Computed properties of Pt5Al3 (Cmmm)

The starting structure is a calculated one from the Alexandria database (agm002133989).

Our DFT code relaxed the cell in r2SCAN, with our DFT code's soft PAW datasets, plane waves to 500 eV, Gaussian smearing of 0.1 eV. A copy was also relaxed with the hybrid HSE06 (our DFT code), PBEsol (our DFT code) and the machine-learned potential PET-OMat-S.

Computing times, on virtual CPUs of a shared AMD EPYC server
Method | k-points | One run
r2SCAN (our DFT code) | 7×7×10 | 62 s on 1 CPU
r2SCAN (VASP) | 7×7×10 | not given
PBEsol (our DFT code) | 7×7×10 | 36 s on 1 CPU
v2-sregTM (VASP) | 7×7×10 | not given
r2SCAN+SOC (our DFT code) | 7×7×10 | 1.9 min on 6 CPUs
MN12-SX (VASP) | 6×6×8 | not given
HSE06 (our DFT code) | 6×6×8 | 65 s on 4 CPUs
PET-OMat-S | n/a | under 1 s on 1 CPU
One run is the wall time to compute the 8-atom cell from scratch, at fixed geometry with those k-points, plus any analysis of its bands, orbitals and charges, which differs between methods. MN12-SX (VASP) takes its exact exchange from every second k-point along each axis.

HSE06 tends to make a metal's bands too wide and its moments too large, so a GGA is often nearer to measurement. The density of states is a broadened average over interpolated bands, and can be 20% or more from the value at the Fermi level itself.

The crystal is orthorhombic (Cmmm). Its primitive cell in extended XYZ format, in Å:
8
Lattice="3.7002 -3.9767 0 3.7002 3.9767 0 0 0 3.9562" pbc="T T T"
Al 3.7 0 0
Al 3.7 -2.254 1.978
Al 3.7 2.254 1.978
Pt 0 0 0
Pt 1.85 1.988 0
Pt 1.85 -1.988 0
Pt 2.16 0 1.978
Pt 5.24 0 1.978

At 0 K, PBEsol finds no imaginary vibration at the zone centre.

Property | r2SCAN | HSE06 | PBEsol | PET-OMat-S
Formation energy (eV/atom) | −0.956 | −1.094 | −0.916 | −0.915
Volume per atom (Å³) | 14.55 | 14.49 | 14.42 | 14.84
Bulk modulus (GPa) | n/a | 222 | 226 | 197
Density of states at E_F (states/eV per atom) | 0.29 | 0.25 | 0.30 | n/a
Shear modulus (GPa) | n/a | n/a | 84 | 80
Debye temperature from elasticity (K) | n/a | n/a | 322 | 315
Highest phonon at Γ (cm⁻¹) | n/a | 373 | 370 | 358

It has no band gap in r2SCAN. It has none in MN12-SX or HSE06 either. The force field EAM disagrees on the shear modulus, giving 57 GPa.

A sample of this composition has been made, with a cell that fits Pbam (Antonyshyn et al., 2023).